Relaxed structures: Mg6In2N

In Mg6In2N, every In atom was replaced by Al, Ga, Tl or Bi. Each began in the structure of Mg6In2N, and the atoms and the lattice relaxed within its symmetry.

Mg6In2N (Fm-3m), relaxed in rev-vdW-DF2 (VASP):
{"group": "Fm-3m", "cell": {"a": 8.846}, "sites": [["In", "8c", 0.25, 0.25, 0.25], ["Mg", "24e", 0, 0, 0.245], ["N", "4a", 0, 0, 0]]}

Mg6In2N (Fm-3m), relaxed in r2SCAN+SOC (our DFT code):
{"group": "Fm-3m", "cell": {"a": 8.834}, "sites": [["In", "8c", 0.25, 0.25, 0.25], ["Mg", "24e", 0, 0, 0.2439], ["N", "4a", 0, 0, 0]]}

Mg6In2N (Fm-3m), relaxed in MS0 (VASP):
{"group": "Fm-3m", "cell": {"a": 8.838}, "sites": [["In", "8c", 0.25, 0.25, 0.25], ["Mg", "24e", 0, 0, 0.243], ["N", "4a", 0, 0, 0]]}

Mg6In2N (Fm-3m), relaxed in HSEsol+SOC (our DFT code):
{"group": "Fm-3m", "cell": {"a": 8.8}, "sites": [["In", "8c", 0.25, 0.25, 0.25], ["Mg", "24e", 0, 0, 0.2437], ["N", "4a", 0, 0, 0]]}

Mg6In2N (Fm-3m), relaxed in WC (SIESTA):
{"group": "Fm-3m", "cell": {"a": 8.877}, "sites": [["In", "8c", 0.25, 0.25, 0.25], ["Mg", "24e", 0, 0, 0.2454], ["N", "4a", 0, 0, 0]]}

Mg6Al2N (Fm-3m), relaxed in rev-vdW-DF2 (VASP):
{"group": "Fm-3m", "cell": {"a": 8.676}, "sites": [["Al", "8c", 0.25, 0.25, 0.25], ["Mg", "24e", 0, 0, 0.2468], ["N", "4a", 0, 0, 0]]}

Mg6Al2N (Fm-3m), relaxed in r2SCAN+SOC (our DFT code):
{"group": "Fm-3m", "cell": {"a": 8.664}, "sites": [["Al", "8c", 0.25, 0.25, 0.25], ["Mg", "24e", 0, 0, 0.2457], ["N", "4a", 0, 0, 0]]}

Mg6Al2N (Fm-3m), relaxed in MS0 (VASP):
{"group": "Fm-3m", "cell": {"a": 8.667}, "sites": [["Al", "8c", 0.25, 0.25, 0.25], ["Mg", "24e", 0, 0, 0.2463], ["N", "4a", 0, 0, 0]]}

Mg6Al2N (Fm-3m), relaxed in HSEsol+SOC (our DFT code):
{"group": "Fm-3m", "cell": {"a": 8.643}, "sites": [["Al", "8c", 0.25, 0.25, 0.25], ["Mg", "24e", 0, 0, 0.2455], ["N", "4a", 0, 0, 0]]}

Mg6Al2N (Fm-3m), relaxed in WC (SIESTA):
{"group": "Fm-3m", "cell": {"a": 8.719}, "sites": [["Al", "8c", 0.25, 0.25, 0.25], ["Mg", "24e", 0, 0, 0.2471], ["N", "4a", 0, 0, 0]]}

Mg6Ga2N (Fm-3m), relaxed in rev-vdW-DF2 (VASP):
{"group": "Fm-3m", "cell": {"a": 8.598}, "sites": [["Ga", "8c", 0.25, 0.25, 0.25], ["Mg", "24e", 0, 0, 0.2474], ["N", "4a", 0, 0, 0]]}

Mg6Ga2N (Fm-3m), relaxed in r2SCAN+SOC (our DFT code):
{"group": "Fm-3m", "cell": {"a": 8.577}, "sites": [["Ga", "8c", 0.25, 0.25, 0.25], ["Mg", "24e", 0, 0, 0.2463], ["N", "4a", 0, 0, 0]]}

Mg6Ga2N (Fm-3m), relaxed in MS0 (VASP):
{"group": "Fm-3m", "cell": {"a": 8.607}, "sites": [["Ga", "8c", 0.25, 0.25, 0.25], ["Mg", "24e", 0, 0, 0.2457], ["N", "4a", 0, 0, 0]]}

Mg6Ga2N (Fm-3m), relaxed in HSEsol+SOC (our DFT code):
{"group": "Fm-3m", "cell": {"a": 8.559}, "sites": [["Ga", "8c", 0.25, 0.25, 0.25], ["Mg", "24e", 0, 0, 0.2461], ["N", "4a", 0, 0, 0]]}

Mg6Ga2N (Fm-3m), relaxed in WC (SIESTA):
{"group": "Fm-3m", "cell": {"a": 8.644}, "sites": [["Ga", "8c", 0.25, 0.25, 0.25], ["Mg", "24e", 0, 0, 0.2476], ["N", "4a", 0, 0, 0]]}

Mg6Tl2N (Fm-3m), relaxed in PBEsol (our DFT code):
{"group": "Fm-3m", "cell": {"a": 8.844}, "sites": [["Mg", "24e", 0, 0, 0.2445], ["N", "4a", 0, 0, 0], ["Tl", "8c", 0.25, 0.25, 0.25]]}

Mg6Tl2N (Fm-3m), relaxed in rev-vdW-DF2 (VASP):
{"group": "Fm-3m", "cell": {"a": 8.871}, "sites": [["Mg", "24e", 0, 0, 0.2448], ["N", "4a", 0, 0, 0], ["Tl", "8c", 0.25, 0.25, 0.25]]}

Mg6Tl2N (Fm-3m), relaxed in r2SCAN+SOC (our DFT code):
{"group": "Fm-3m", "cell": {"a": 8.813}, "sites": [["Mg", "24e", 0, 0, 0.2441], ["N", "4a", 0, 0, 0], ["Tl", "8c", 0.25, 0.25, 0.25]]}

Mg6Tl2N (Fm-3m), relaxed in MS0 (VASP):
{"group": "Fm-3m", "cell": {"a": 8.839}, "sites": [["Mg", "24e", 0, 0, 0.2428], ["N", "4a", 0, 0, 0], ["Tl", "8c", 0.25, 0.25, 0.25]]}

Mg6Tl2N (Fm-3m), relaxed in HSE06 (our DFT code):
{"group": "Fm-3m", "cell": {"a": 8.883}, "sites": [["Mg", "24e", 0, 0, 0.2432], ["N", "4a", 0, 0, 0], ["Tl", "8c", 0.25, 0.25, 0.25]]}

Mg6Tl2N (Fm-3m), relaxed in HSEsol+SOC (our DFT code):
{"group": "Fm-3m", "cell": {"a": 8.78}, "sites": [["Mg", "24e", 0, 0, 0.2438], ["N", "4a", 0, 0, 0], ["Tl", "8c", 0.25, 0.25, 0.25]]}

Mg6Tl2N (Fm-3m), relaxed in WC (SIESTA):
{"group": "Fm-3m", "cell": {"a": 8.906}, "sites": [["Mg", "24e", 0, 0, 0.2451], ["N", "4a", 0, 0, 0], ["Tl", "8c", 0.25, 0.25, 0.25]]}

Mg6Bi2N (Fm-3m), relaxed in r2SCAN (our DFT code):
{"group": "Fm-3m", "cell": {"a": 9.03}, "sites": [["Bi", "8c", 0.25, 0.25, 0.25], ["Mg", "24e", 0, 0, 0.2421], ["N", "4a", 0, 0, 0]]}

Mg6Bi2N (Fm-3m), relaxed in rev-vdW-DF2 (VASP):
{"group": "Fm-3m", "cell": {"a": 9.055}, "sites": [["Bi", "8c", 0.25, 0.25, 0.25], ["Mg", "24e", 0, 0, 0.2427], ["N", "4a", 0, 0, 0]]}

Mg6Bi2N (Fm-3m), relaxed in r2SCAN+SOC (our DFT code):
{"group": "Fm-3m", "cell": {"a": 9.029}, "sites": [["Bi", "8c", 0.25, 0.25, 0.25], ["Mg", "24e", 0, 0, 0.2423], ["N", "4a", 0, 0, 0]]}

Mg6Bi2N (Fm-3m), relaxed in MS0 (VASP):
{"group": "Fm-3m", "cell": {"a": 9.02}, "sites": [["Bi", "8c", 0.25, 0.25, 0.25], ["Mg", "24e", 0, 0, 0.2413], ["N", "4a", 0, 0, 0]]}

Mg6Bi2N (Fm-3m), relaxed in HSE06 (our DFT code):
{"group": "Fm-3m", "cell": {"a": 9.038}, "sites": [["Bi", "8c", 0.25, 0.25, 0.25], ["Mg", "24e", 0, 0, 0.2415], ["N", "4a", 0, 0, 0]]}

Mg6Bi2N (Fm-3m), relaxed in HSEsol+SOC (our DFT code):
{"group": "Fm-3m", "cell": {"a": 8.982}, "sites": [["Bi", "8c", 0.25, 0.25, 0.25], ["Mg", "24e", 0, 0, 0.2418], ["N", "4a", 0, 0, 0]]}

Mg6Bi2N (Fm-3m), relaxed in WC (SIESTA):
{"group": "Fm-3m", "cell": {"a": 9.068}, "sites": [["Bi", "8c", 0.25, 0.25, 0.25], ["Mg", "24e", 0, 0, 0.2433], ["N", "4a", 0, 0, 0]]}

Mg6Al2N (Fm-3m), held on the lattice of Mg6In2N, relaxed in r2SCAN (our DFT code):
{"group": "Fm-3m", "cell": {"a": 8.836}, "sites": [["Al", "8c", 0.25, 0.25, 0.25], ["Mg", "24e", 0, 0, 0.2438], ["N", "4a", 0, 0, 0]]}

Mg6Al2N (Fm-3m), held on the lattice of Mg6In2N, relaxed in PBEsol (our DFT code):
{"group": "Fm-3m", "cell": {"a": 8.821}, "sites": [["Al", "8c", 0.25, 0.25, 0.25], ["Mg", "24e", 0, 0, 0.2447], ["N", "4a", 0, 0, 0]]}

Mg6Al2N (Fm-3m), held on the lattice of Mg6In2N, relaxed in rev-vdW-DF2 (VASP):
{"group": "Fm-3m", "cell": {"a": 8.846}, "sites": [["Al", "8c", 0.25, 0.25, 0.25], ["Mg", "24e", 0, 0, 0.245], ["N", "4a", 0, 0, 0]]}

Mg6Al2N (Fm-3m), held on the lattice of Mg6In2N, relaxed in r2SCAN+SOC (our DFT code):
{"group": "Fm-3m", "cell": {"a": 8.833}, "sites": [["Al", "8c", 0.25, 0.25, 0.25], ["Mg", "24e", 0, 0, 0.2438], ["N", "4a", 0, 0, 0]]}

Mg6Al2N (Fm-3m), held on the lattice of Mg6In2N, relaxed in MS0 (VASP):
{"group": "Fm-3m", "cell": {"a": 8.837}, "sites": [["Al", "8c", 0.25, 0.25, 0.25], ["Mg", "24e", 0, 0, 0.2442], ["N", "4a", 0, 0, 0]]}

Mg6Al2N (Fm-3m), held on the lattice of Mg6In2N, relaxed in HSE06 (our DFT code):
{"group": "Fm-3m", "cell": {"a": 8.867}, "sites": [["Al", "8c", 0.25, 0.25, 0.25], ["Mg", "24e", 0, 0, 0.2434], ["N", "4a", 0, 0, 0]]}

Mg6Al2N (Fm-3m), held on the lattice of Mg6In2N, relaxed in HSEsol+SOC (our DFT code):
{"group": "Fm-3m", "cell": {"a": 8.8}, "sites": [["Al", "8c", 0.25, 0.25, 0.25], ["Mg", "24e", 0, 0, 0.2437], ["N", "4a", 0, 0, 0]]}

Mg6Al2N (Fm-3m), held on the lattice of Mg6In2N, relaxed in WC (SIESTA):
{"group": "Fm-3m", "cell": {"a": 8.877}, "sites": [["Al", "8c", 0.25, 0.25, 0.25], ["Mg", "24e", 0, 0, 0.2454], ["N", "4a", 0, 0, 0]]}
